Relaxed structures: NaBa2SbO

In NaBa2SbO, every Na atom was replaced by Li or Rb. Each began in the structure of NaBa2SbO, and the atoms and the lattice relaxed within its symmetry.

NaBa2SbO (P4/mmm), relaxed in r2SCAN (VASP):
{"group": "P4/mmm", "cell": {"a": 5.397, "c": 4.924}, "sites": [["Ba", "2e", 0, 0.5, 0.5], ["Na", "1a", 0, 0, 0], ["O", "1b", 0, 0, 0.5], ["Sb", "1c", 0.5, 0.5, 0]]}

NaBa2SbO (P4/mmm), relaxed in PBEsol (VASP):
{"group": "P4/mmm", "cell": {"a": 5.327, "c": 4.878}, "sites": [["Ba", "2e", 0, 0.5, 0.5], ["Na", "1a", 0, 0, 0], ["O", "1b", 0, 0, 0.5], ["Sb", "1c", 0.5, 0.5, 0]]}

LiBa2SbO (P4/mmm), unstable to distortion according to a learned potential, relaxed in PBEsol (VASP):
{"group": "P4/mmm", "cell": {"a": 5.374, "c": 4.56}, "sites": [["Ba", "2e", 0, 0.5, 0.5], ["Li", "1a", 0, 0, 0], ["O", "1b", 0, 0, 0.5], ["Sb", "1c", 0.5, 0.5, 0]]}

RbBa2SbO (P4/mmm), relaxed in r2SCAN (VASP):
{"group": "P4/mmm", "cell": {"a": 5.432, "c": 5.435}, "sites": [["Ba", "2e", 0, 0.5, 0.5], ["O", "1b", 0, 0, 0.5], ["Rb", "1a", 0, 0, 0], ["Sb", "1c", 0.5, 0.5, 0]]}

RbBa2SbO (P4/mmm), relaxed in PBEsol (VASP):
{"group": "P4/mmm", "cell": {"a": 5.359, "c": 5.378}, "sites": [["Ba", "2e", 0, 0.5, 0.5], ["O", "1b", 0, 0, 0.5], ["Rb", "1a", 0, 0, 0], ["Sb", "1c", 0.5, 0.5, 0]]}
